Relaxed structures: MoReSe4

In a sheet of MoReSe4, every Mo atom was replaced by Ti, Nb or W. Each began in the structure of MoReSe4, and the atoms and the in-plane lattice relaxed within its symmetry.

A sheet of MoReSe4, relaxed in rev-vdW-DF2 (CP2K):
6
Lattice="0 -5.7713 0 3.2361 0 0 0 0 16.5559" pbc="T T F"
Se 0 -3.843 6.465
Se 1.618 -0.977 6.689
Re 0 -5.579 8.276
Mo 1.618 -3.057 8.276
Se 1.618 -0.977 9.864
Se 0 -3.843 10.087

A sheet of TiReSe4, relaxed in r2SCAN (VASP):
6
Lattice="0 -5.889 0 3.3419 0 0 0 0 16.5521" pbc="T T F"
Se 0 -3.945 6.63
Se 1.671 -0.949 6.684
Re 0 -5.858 8.276
Ti 1.671 -3.004 8.276
Se 0 -3.945 9.922
Se 1.671 -0.949 9.868

A sheet of TiReSe4, relaxed in PBEsol (GPAW):
6
Lattice="0 -5.7864 0 3.2863 0 0 0 0 16.5521" pbc="T T F"
Se 0 -3.872 6.616
Se 1.643 -0.938 6.67
Re 0 -5.757 8.276
Ti 1.643 -2.946 8.276
Se 0 -3.872 9.937
Se 1.643 -0.938 9.882

A sheet of TiReSe4, relaxed in LDA (VASP):
6
Lattice="0 -5.7443 0 3.2646 0 0 0 0 16.5521" pbc="T T F"
Se 0 -3.837 6.624
Se 1.632 -0.939 6.671
Re 0 -5.717 8.276
Ti 1.632 -2.921 8.276
Se 0 -3.837 9.928
Se 1.632 -0.939 9.881

A sheet of TiReSe4, relaxed in rev-vdW-DF2 (CP2K):
6
Lattice="0 -5.8751 0 3.3376 0 0 0 0 16.5521" pbc="T T F"
Se 0 -3.931 6.608
Se 1.669 -0.953 6.657
Re 0 -5.845 8.276
Ti 1.669 -2.992 8.276
Se 0 -3.931 9.944
Se 1.669 -0.953 9.895

A sheet of NbReSe4, relaxed in r2SCAN (VASP):
6
Lattice="0 -5.7876 0 3.344 0 0 0 0 16.6054" pbc="T T F"
Se 0 -3.902 6.609
Se 1.672 -0.928 6.664
Re 0 -5.769 8.303
Nb 1.672 -2.899 8.303
Se 1.672 -0.928 9.941
Se 0 -3.902 9.997

A sheet of NbReSe4, relaxed in PBEsol (GPAW):
6
Lattice="0 -5.6962 0 3.2934 0 0 0 0 16.6054" pbc="T T F"
Se 0 -3.84 6.597
Se 1.647 -0.913 6.654
Re 0 -5.673 8.303
Nb 1.647 -2.859 8.303
Se 0 -3.84 10.008
Se 1.647 -0.913 9.951

A sheet of NbReSe4, relaxed in LDA (VASP):
6
Lattice="0 -5.6657 0 3.2768 0 0 0 0 16.6054" pbc="T T F"
Se 0 -3.817 6.6
Se 1.638 -0.91 6.655
Re 0 -5.644 8.303
Nb 1.638 -2.843 8.303
Se 0 -3.817 10.005
Se 1.638 -0.91 9.95

A sheet of NbReSe4, relaxed in rev-vdW-DF2 (CP2K):
6
Lattice="0 -5.779 0 3.3413 0 0 0 0 16.6054" pbc="T T F"
Se 0 -3.896 6.582
Se 1.671 -0.927 6.639
Re 0 -5.756 8.303
Nb 1.671 -2.899 8.303
Se 0 -3.896 10.024
Se 1.671 -0.927 9.966

A sheet of WReSe4, unstable to distortion according to a learned potential, relaxed in LDA (VASP):
6
Lattice="0 -5.6658 0 3.1753 0 0 0 0 16.5912" pbc="T T F"
Se 0 -3.766 6.495
Se 1.588 -0.967 6.724
Re 0 -5.472 8.296
W 1.588 -3.004 8.296
Se 1.588 -0.967 9.867
Se 0 -3.766 10.096

A sheet of WReSe4, unstable to distortion according to a learned potential, relaxed in rev-vdW-DF2 (CP2K):
6
Lattice="0 -5.7794 0 3.2333 0 0 0 0 16.5912" pbc="T T F"
Se 0 -3.843 6.47
Se 1.617 -0.985 6.718
Re 0 -5.566 8.296
W 1.617 -3.079 8.296
Se 1.617 -0.985 9.873
Se 0 -3.843 10.121
